Relaxed structures: CdSe

A uniaxial stress strained CdSe along [11-20]. Positive strain is tensile. The atoms and the rest of the lattice relaxed, so that the only stress is the imposed one.

CdSe (P63mc), -1.5% uniaxial strain along [11-20], relaxed in LDA (VASP):
{"group": "Cmc2_1", "cell": {"a": 4.196, "b": 7.431, "c": 6.985}, "sites": [["Cd", "4a", 0, 0.3325, 0.4989], ["Se", "4a", 0, 0.3374, 0.1253]]}

CdSe (P63mc), +1.5% uniaxial strain along [11-20], relaxed in LDA (VASP):
{"group": "Cmc2_1", "cell": {"a": 4.323, "b": 7.321, "c": 6.936}, "sites": [["Cd", "4a", 0, 0.3343, 0.0005], ["Se", "4a", 0, 0.3291, 0.6236]]}

CdSe (P63mc), +3% uniaxial strain along [11-20], relaxed in LDA (VASP):
{"group": "Cmc2_1", "cell": {"a": 4.387, "b": 7.264, "c": 6.91}, "sites": [["Cd", "4a", 0, 0.3352, 0.0013], ["Se", "4a", 0, 0.3247, 0.6228]]}

CdSe (P63mc), +3% uniaxial strain along [11-20], other dimensions held, relaxed in LDA (VASP):
{"group": "Cmc2_1", "cell": {"a": 4.387, "b": 7.378, "c": 6.96}, "sites": [["Cd", "4a", 0, 0.3342, 0.0013], ["Se", "4a", 0, 0.3283, 0.6228]]}
